Relaxed structures: Li2BaSrH6

The amount of O in Li2BaSrH6 was varied, by putting it in place of one H atom (site 3 of 3) in cells of 20 and 10 atoms. In each cell the atoms and the lattice relaxed.

O substituting for H (site 3 of 3) in Li2BaSrH6 (P4/mmm), 8.33% O, spin-polarized, relaxed in PBEsol (VASP):
{"group": "I4/mmm", "cell": {"a": 5.372, "c": 15.968}, "sites": [["Ba", "4d", 0, 0.5, 0.25], ["H", "2a", 0, 0, 0], ["H", "4e", 0, 0, 0.2506], ["H", "16m", 0.2441, 0.2441, 0.125], ["Li", "4e", 0, 0, 0.1221], ["Li", "4e", 0, 0, 0.3857], ["O", "2b", 0, 0, 0.5], ["Sr", "4c", 0, 0.5, 0]]}

O substituting for H (site 3 of 3) in Li2BaSrH6 (P4/mmm), 16.7% O, relaxed in PBEsol (VASP):
10
Lattice="3.692 0 0 0 3.692 0 0 0 8.5413" pbc="T T T"
Ba 0 0 0
H 1.846 1.846 0
H 1.846 0 2.039
H 0 1.846 2.039
Li 1.846 1.846 2.409
Sr 0 0 4.271
O 1.846 1.846 4.271
Li 1.846 1.846 6.132
H 1.846 0 6.503
H 0 1.846 6.503
